Computed properties of Ga2CO (R3m)

The starting structure is that of GaAs (F-43m), with As replaced by equal parts of C and O in one ordered arrangement.

PBEsol: plane-wave DFT, gave the structure
SevenNet-l3i5: machine-learned potential, relaxed for itself
r2SCAN: meta-GGA DFT, relaxed for itself

Computing times, on virtual CPUs of a shared Intel Xeon (Granite Rapids) server
Method | k-points | One run
PBEsol | 12×12×12 | 47 s on 1 CPU
r2SCAN | 12×12×12 | 2.2 min on 1 CPU
SevenNet-l3i5 | n/a | under 1 s on 1 CPU
One run is the wall time to compute the 4-atom cell from scratch, at fixed geometry with those k-points, plus any analysis of its bands, orbitals and charges, which differs between methods.

The density of states is a broadened average over interpolated bands, and can be 20% or more from the value at the Fermi level itself. The formation energy's elemental references include diamond-cubic C.

Property | PBEsol | SevenNet-l3i5 | r2SCAN
Formation energy (eV/atom) | −0.473 | −0.504 | −0.577
Volume per atom (Å³) | 12.33 | 12.82 | 12.33
Bulk modulus (GPa) | 144 | 131 | n/a
Density of states at E_F (states/eV per atom) | 0.13 | n/a | 0.11
Shear modulus (GPa) | 59 | 58 | n/a
Highest phonon at Γ (cm⁻¹) | 666 | 648 | n/a

It has no band gap in PBEsol.

At 0 K, PBEsol finds no imaginary vibration at the zone centre.

data_Ga2CO
_symmetry_space_group_name_H-M 'R3m'
_symmetry_Int_Tables_number 160
_cell_length_a 3.292
_cell_length_b 3.292
_cell_length_c 15.773
_cell_angle_alpha 90
_cell_angle_beta 90
_cell_angle_gamma 120
loop_
_atom_site_label
_atom_site_fract_x
_atom_site_fract_y
_atom_site_fract_z
C1 0 0 0.6284
O1 0 0 0.1248
Ga1 0 0 0.9907
Ga2 0 0 0.5061